Relaxed structures: FePt2Ni

In FePt2Ni, every Ni atom was replaced by Li or Cu. Each began in the structure of FePt2Ni, and the atoms and the lattice relaxed within its symmetry.

FePt2Li (P4/mmm), spin-polarized, not the ground state, relaxed in PBE (SIESTA):
{"group": "P4/mmm", "cell": {"a": 4.063, "c": 3.354}, "sites": [["Fe", "1a", 0, 0, 0], ["Li", "1c", 0.5, 0.5, 0], ["Pt", "2e", 0, 0.5, 0.5]]}

FePt2Cu (P4/mmm), spin-polarized, not the ground state, relaxed in PBEsol (VASP):
{"group": "P4/mmm", "cell": {"a": 3.898, "c": 3.539}, "sites": [["Cu", "1c", 0.5, 0.5, 0], ["Fe", "1a", 0, 0, 0], ["Pt", "2e", 0, 0.5, 0.5]]}

FePt2Li (P4/mmm), held on the lattice of FePt2Ni, spin-polarized, relaxed in PBEsol (VASP):
{"group": "P4/mmm", "cell": {"a": 3.81, "c": 3.631}, "sites": [["Fe", "1a", 0, 0, 0], ["Li", "1c", 0.5, 0.5, 0], ["Pt", "2e", 0, 0.5, 0.5]]}
